Sr2BaCaMg2P2As2 (Cm)

This crystal was built from SrCaMgPAs (Cmc21) by replacing 50% of the Ca by Ba in an ordered pattern.

The geometry is from r2SCAN (our DFT code, 500 eV cutoff) under symmetry constraints. Single-point runs followed with the hybrid HSE06 (our DFT code). Values from PBEsol (our DFT code) follow a separate relaxation.

Computing times, on virtual CPUs of a shared AMD EPYC server
Method | k-points | One run
r2SCAN (our DFT code) | 6×4×6 | 2.5 min on 1 CPU
PBEsol (our DFT code) | 6×4×6 | 79 s on 1 CPU
r2SCAN+D3(BJ) (our DFT code) | 6×4×6 | 69 s on 1 CPU
PBE0 (VASP) | 4×2×4 | not given
HSE06 (our DFT code) | 4×2×4 | 78 s on 2 CPUs
One run is the wall time to compute the 10-atom cell from scratch, at fixed geometry with those k-points, plus any analysis of its bands, orbitals and charges, which differs between methods.

The formation energy's elemental references include orthorhombic P.

The crystal is monoclinic (Cm). Its primitive cell in POSCAR format:
Sr2BaCaMg2P2As2
1.0
4.3643 0 0
0 0.0779 7.8151
2.1821 -8.2389 -0.0901
Mg P Ba Ca As Sr
2 2 1 1 2 2
Direct
0.4025 0.676 0.1949
0.5943 0.186 0.8113
0.1729 0.1089 0.6542
0.8305 0.6018 0.3391
0.0432 0.8323 0.9136
0.9596 0.3385 0.0807
0.4375 0.0511 0.1251
0.556 0.5187 0.888
0.2075 0.4817 0.585
0.7959 0.9949 0.4081

Property | Method and value
Band gap (eV) | r2SCAN gives 1.46, HSE06 gives 1.76, PBEsol gives 1.02
Formation energy (eV/atom) | r2SCAN gives −1.241, PBEsol gives −1.056
Volume per atom (Å³) | r2SCAN gives 28.10, PBEsol gives 27.24
Mean static permittivity | r2SCAN gives 14.9

In r2SCAN the gap is indirect; the valence edge is mainly As p. PBE0 typically makes a semiconductor's gap 0.5 eV too wide. The hybrid PBE0 in the program VASP disagrees on the band gap, giving 2.43 eV. Local-orbital PBEsol in the program CP2K has no result, as it failed a test of convergence.

At 0 K, r2SCAN finds no imaginary vibration at the zone centre. Its r2SCAN energy of mixing from SrCaMgPAs and SrBaMgPAs in the Cmc21 structure is +16 meV/atom.